Relaxed structures from a DFT study of B on Ga's site in GaP (F-43m); neutral

They can include metastable forms, forms that only their symmetry keeps from distorting, and reference structures, such as a clean host or a free molecule. Many lattices were held, and may come from another functional.

A supercell with the defect (1 B, 31 Ga and 32 P atoms), relaxed in r2SCAN:
64
Lattice="0 10.9335 0 -10.9335 0 0 0 0 10.9335" pbc="T T T"
Ga -5.467 -0.001 0.001
B -0.001 -0.001 0.001
Ga -2.678 2.677 0.009
Ga -5.467 5.466 0.001
Ga -0.001 5.466 0.001
Ga -8.257 8.256 0.009
P -9.732 1.201 1.2
P -1.2 9.733 1.2
P -4.099 1.367 1.366
P -6.861 4.073 1.356
P -1.366 4.101 1.366
P -9.566 6.834 1.366
P -4.071 6.862 1.356
P -6.833 9.568 1.366
Ga -2.678 0.007 2.678
Ga -5.474 2.732 2.733
Ga -0.009 2.677 2.678
Ga -8.202 5.459 2.733
Ga -2.733 5.473 2.733
Ga -5.461 8.201 2.733
Ga -10.926 8.256 2.678
Ga -8.257 10.925 2.678
P -6.861 1.357 4.071
P -1.366 1.367 4.099
P -9.576 4.073 4.071
P -4.099 4.1 4.099
P -6.833 6.834 4.099
P -1.356 6.862 4.071
P -9.566 9.568 4.099
P -4.071 9.578 4.071
Ga -5.467 -0.001 5.467
Ga -0.001 -0.001 5.467
Ga -8.202 2.732 5.461
Ga -2.733 2.732 5.474
Ga -5.467 5.466 5.467
Ga -0.001 5.466 5.467
Ga -8.202 8.201 5.474
Ga -2.733 8.201 5.461
P -9.566 1.367 6.833
P -6.833 4.1 6.833
P -4.099 6.834 6.833
P -1.366 9.568 6.833
P -4.071 1.357 6.861
P -1.356 4.073 6.861
P -9.576 6.862 6.861
P -6.861 9.578 6.861
Ga -5.461 2.732 8.202
Ga -8.202 5.473 8.202
Ga -2.733 5.459 8.202
Ga -5.474 8.201 8.202
Ga -8.257 0.007 8.257
Ga -10.926 2.677 8.257
Ga -0.009 8.256 8.257
Ga -2.678 10.925 8.257
P -6.833 1.367 9.566
P -9.566 4.101 9.566
P -4.071 4.073 9.576
P -1.366 6.834 9.566
P -6.861 6.862 9.576
P -4.099 9.568 9.566
P -1.2 1.201 9.732
P -9.732 9.733 9.732
Ga -8.257 2.677 10.926
Ga -2.678 8.256 10.926

A supercell with the defect (1 B, 107 Ga and 108 P atoms), relaxed in r2SCAN:
216
Lattice="0 16.4002 0 -16.4002 0 0 0 0 16.4002" pbc="T T T"
Ga -10.936 0 0
Ga -5.465 0 0
B 0.002 0.002 -0.002
Ga -8.2 2.731 0
Ga -2.669 2.669 0.009
Ga -10.958 5.442 0.001
Ga -5.442 5.442 -0.001
Ga 0 5.464 0
Ga -13.67 8.2 0
Ga -8.2 8.2 0
Ga -2.731 8.2 0
Ga 0 10.936 0
Ga -10.958 10.958 -0.001
Ga -5.442 10.958 0
Ga -13.731 13.731 0.009
Ga -8.2 13.67 0
P -15.204 1.196 1.196
P -1.194 15.206 1.194
P -9.569 1.366 1.366
P -4.097 1.365 1.365
P -12.343 4.057 1.356
P -6.831 4.097 1.365
P -1.365 4.097 1.365
P -15.034 6.831 1.366
P -9.578 6.822 1.361
P -4.097 6.831 1.365
P -12.303 9.569 1.365
P -6.822 9.578 1.361
P -1.366 9.569 1.366
P -15.035 12.303 1.365
P -9.57 12.303 1.365
P -4.057 12.344 1.355
P -12.303 15.035 1.365
P -6.831 15.034 1.366
Ga -8.2 0 2.731
Ga -2.669 0.008 2.669
Ga -10.947 2.727 2.728
Ga -5.464 2.732 2.733
Ga -0.009 2.669 2.669
Ga -13.673 5.453 2.728
Ga -8.202 5.464 2.73
Ga -2.733 5.464 2.733
Ga -10.936 8.198 2.73
Ga -5.464 8.202 2.73
Ga 0 8.2 2.731
Ga -13.668 10.936 2.733
Ga -8.198 10.936 2.73
Ga -2.727 10.948 2.727
Ga -16.392 13.731 2.669
Ga -10.936 13.668 2.733
Ga -5.452 13.673 2.727
Ga -13.731 16.391 2.669
P -12.343 1.356 4.057
P -6.831 1.365 4.097
P -1.365 1.365 4.097
P -15.045 4.057 4.057
P -9.573 4.094 4.094
P -4.1 4.1 4.1
P -12.306 6.827 4.094
P -6.834 6.834 4.097
P -1.365 6.831 4.097
P -15.035 9.569 4.097
P -9.567 9.567 4.097
P -4.094 9.573 4.094
P -12.3 12.3 4.1
P -6.827 12.306 4.094
P -1.355 12.344 4.057
P -15.035 15.035 4.097
P -9.57 15.035 4.097
P -4.057 15.045 4.057
Ga -10.958 0.001 5.442
Ga -5.442 0 5.442
Ga 0.001 5.442 5.442
Ga 0 10.958 5.442
Ga 0 0 5.465
Ga -13.673 2.727 5.452
Ga -8.202 2.73 5.464
Ga -2.733 2.732 5.464
Ga -10.936 5.464 5.464
Ga -5.467 5.467 5.467
Ga -13.67 8.198 5.464
Ga -8.2 8.2 5.466
Ga -2.73 8.202 5.464
Ga -10.933 10.933 5.467
Ga -5.464 10.936 5.464
Ga -13.668 13.668 5.464
Ga -8.198 13.67 5.464
Ga -2.727 13.673 5.452
P -15.034 1.366 6.831
P -9.578 1.361 6.822
P -4.097 1.365 6.831
P -12.306 4.094 6.827
P -6.834 4.097 6.834
P -1.365 4.097 6.831
P -15.039 6.822 6.822
P -9.568 6.832 6.832
P -4.097 6.834 6.834
P -12.303 9.567 6.834
P -6.832 9.568 6.832
P -1.361 9.578 6.822
P -15.035 12.304 6.831
P -9.567 12.303 6.834
P -4.094 12.306 6.827
P -12.303 15.035 6.831
P -6.822 15.039 6.822
P -1.366 15.034 6.831
Ga -13.67 0 8.2
Ga -8.2 0 8.2
Ga -2.731 0 8.2
Ga -10.936 2.73 8.198
Ga -5.464 2.73 8.202
Ga 0 2.731 8.2
Ga -13.67 5.464 8.198
Ga -8.2 5.465 8.2
Ga -2.73 5.464 8.202
Ga -10.935 8.2 8.2
Ga -5.466 8.2 8.2
Ga 0 8.2 8.2
Ga -13.67 10.936 8.202
Ga -8.2 10.935 8.2
Ga -2.73 10.936 8.198
Ga -10.936 13.67 8.202
Ga -5.464 13.67 8.198
Ga 0 13.67 8.2
P -12.304 1.365 9.57
P -6.822 1.361 9.578
P -1.366 1.366 9.569
P -15.035 4.097 9.57
P -9.567 4.097 9.567
P -4.094 4.094 9.573
P -12.303 6.834 9.567
P -6.832 6.832 9.568
P -1.361 6.822 9.578
P -15.039 9.578 9.578
P -9.568 9.568 9.568
P -4.097 9.567 9.567
P -12.306 12.306 9.573
P -6.834 12.303 9.567
P -1.365 12.303 9.57
P -15.034 15.034 9.569
P -9.578 15.039 9.578
P -4.097 15.035 9.57
Ga 0 0 10.936
Ga -13.668 2.732 10.936
Ga -8.198 2.73 10.936
Ga -2.728 2.727 10.947
Ga -10.933 5.467 10.933
Ga -5.464 5.464 10.936
Ga -13.67 8.202 10.936
Ga -8.2 8.2 10.935
Ga -2.73 8.198 10.936
Ga -10.936 10.936 10.936
Ga -5.467 10.933 10.933
Ga -13.673 13.673 10.947
Ga -8.202 13.67 10.936
Ga -2.733 13.668 10.936
Ga -10.958 0 10.958
Ga -5.442 0.001 10.958
Ga 0 5.442 10.958
Ga 0.001 10.958 10.958
P -15.035 1.365 12.304
P -9.57 1.365 12.304
P -4.057 1.356 12.343
P -12.3 4.1 12.3
P -6.827 4.094 12.306
P -1.356 4.057 12.343
P -15.035 6.831 12.304
P -9.567 6.834 12.303
P -4.094 6.827 12.306
P -12.306 9.573 12.306
P -6.834 9.567 12.303
P -1.365 9.569 12.303
P -15.045 12.344 12.343
P -9.573 12.306 12.306
P -4.1 12.3 12.3
P -12.343 15.044 12.343
P -6.831 15.035 12.303
P -1.365 15.035 12.303
Ga -13.73 0.008 13.73
Ga -8.2 0 13.67
Ga -16.393 2.67 13.73
Ga -10.936 2.732 13.668
Ga -5.452 2.727 13.673
Ga -13.668 5.464 13.668
Ga -8.198 5.464 13.67
Ga -2.728 5.453 13.673
Ga -10.936 8.202 13.67
Ga -5.464 8.198 13.67
Ga 0 8.2 13.67
Ga -13.673 10.948 13.673
Ga -8.202 10.936 13.67
Ga -2.733 10.936 13.668
Ga -10.947 13.673 13.673
Ga -5.464 13.668 13.668
Ga -0.009 13.731 13.731
Ga -2.669 16.391 13.731
P -12.304 1.365 15.035
P -6.831 1.366 15.034
P -15.035 4.096 15.035
P -9.57 4.097 15.035
P -4.057 4.057 15.045
P -12.304 6.831 15.035
P -6.822 6.822 15.039
P -1.366 6.831 15.034
P -15.034 9.569 15.034
P -9.578 9.578 15.039
P -4.097 9.569 15.035
P -12.343 12.344 15.045
P -6.831 12.304 15.035
P -1.365 12.303 15.035
P -9.569 15.034 15.034
P -4.097 15.035 15.035
P -1.196 1.196 15.204
P -15.204 15.204 15.204
Ga -13.73 2.67 16.393
Ga -2.669 13.731 16.392

A supercell with the defect (1 B, 31 Ga and 32 P atoms), relaxed in HSE06 with r2SCAN's correction to the forces for the k-mesh:
64
Lattice="0 10.9251 0 -10.9251 0 0 0 0 10.9251" pbc="T T T"
Ga -5.463 0 0
B -0.001 -0.001 0.001
Ga -2.674 2.673 0.008
Ga -5.463 5.462 0.001
Ga 0 5.462 0
Ga -8.252 8.251 0.008
P -9.727 1.198 1.197
P -1.197 9.728 1.197
P -4.096 1.366 1.365
P -6.856 4.069 1.354
P -1.365 4.097 1.365
P -9.559 6.829 1.365
P -4.068 6.857 1.354
P -6.828 9.56 1.365
Ga -2.674 0.007 2.674
Ga -5.47 2.73 2.73
Ga -0.008 2.673 2.674
Ga -8.196 5.455 2.73
Ga -2.73 5.469 2.73
Ga -5.456 8.195 2.731
Ga -10.918 8.251 2.674
Ga -8.252 10.917 2.674
P -6.856 1.355 4.068
P -1.365 1.366 4.096
P -9.57 4.069 4.068
P -4.096 4.097 4.096
P -6.828 6.829 4.096
P -1.354 6.857 4.068
P -9.559 9.56 4.096
P -4.068 9.571 4.068
Ga -5.463 -0.001 5.463
Ga 0 0 5.463
Ga -8.195 2.73 5.456
Ga -2.73 2.73 5.47
Ga -5.463 5.462 5.463
Ga -0.001 5.462 5.463
Ga -8.195 8.195 5.47
Ga -2.73 8.195 5.456
P -9.559 1.366 6.828
P -6.828 4.097 6.828
P -4.096 6.829 6.828
P -1.365 9.56 6.828
P -4.068 1.355 6.856
P -1.354 4.069 6.856
P -9.57 6.857 6.856
P -6.856 9.571 6.856
Ga -5.456 2.73 8.195
Ga -8.195 5.469 8.195
Ga -2.73 5.455 8.196
Ga -5.47 8.195 8.195
Ga -8.252 0.008 8.252
Ga -10.918 2.673 8.252
Ga -0.008 8.251 8.252
Ga -2.674 10.917 8.252
P -6.828 1.366 9.559
P -9.559 4.097 9.559
P -4.068 4.069 9.57
P -1.365 6.829 9.559
P -6.856 6.857 9.57
P -4.096 9.56 9.559
P -1.197 1.198 9.727
P -9.727 9.729 9.727
Ga -8.252 2.673 10.918
Ga -2.674 8.251 10.918

A supercell with the defect (1 B, 31 Ga and 32 P atoms), relaxed in PBEsol with r2SCAN's correction to the forces for the k-mesh:
64
Lattice="0 10.9486 0 -10.9486 0 0 0 0 10.9486" pbc="T T T"
Ga -5.475 0 0
B 0.001 0.001 -0.001
Ga -2.677 2.676 0.008
Ga -5.475 5.474 0.001
Ga 0 5.474 0
Ga -8.273 8.272 0.008
P -9.755 1.193 1.193
P -1.19 9.758 1.19
P -4.105 1.369 1.368
P -6.872 4.076 1.356
P -1.368 4.107 1.368
P -9.58 6.843 1.368
P -4.075 6.874 1.355
P -6.842 9.581 1.368
Ga -2.677 0.006 2.677
Ga -5.482 2.735 2.737
Ga -0.008 2.676 2.677
Ga -8.213 5.466 2.737
Ga -2.737 5.481 2.737
Ga -5.467 8.212 2.737
Ga -10.942 8.272 2.677
Ga -8.273 10.941 2.677
P -6.873 1.357 4.075
P -1.368 1.369 4.105
P -9.592 4.076 4.075
P -4.105 4.106 4.105
P -6.843 6.844 4.105
P -1.355 6.874 4.075
P -9.58 9.581 4.105
P -4.075 9.594 4.075
Ga -5.475 -0.001 5.475
Ga 0 0 5.475
Ga -8.213 2.735 5.468
Ga -2.737 2.735 5.482
Ga -5.475 5.474 5.475
Ga -0.001 5.474 5.475
Ga -8.213 8.211 5.482
Ga -2.737 8.212 5.467
P -9.58 1.369 6.843
P -6.842 4.106 6.843
P -4.105 6.844 6.843
P -1.368 9.581 6.842
P -4.075 1.357 6.873
P -1.356 4.076 6.872
P -9.592 6.874 6.873
P -6.873 9.592 6.873
Ga -5.468 2.735 8.213
Ga -8.213 5.481 8.213
Ga -2.737 5.466 8.213
Ga -5.482 8.211 8.213
Ga -8.273 0.005 8.273
Ga -10.944 2.676 8.273
Ga -0.008 8.272 8.273
Ga -2.677 10.941 8.273
P -6.843 1.369 9.58
P -9.58 4.106 9.58
P -4.075 4.076 9.592
P -1.368 6.843 9.58
P -6.873 6.874 9.592
P -4.105 9.581 9.58
P -1.193 1.193 9.755
P -9.756 9.756 9.756
Ga -8.273 2.676 10.944
Ga -2.677 8.272 10.942
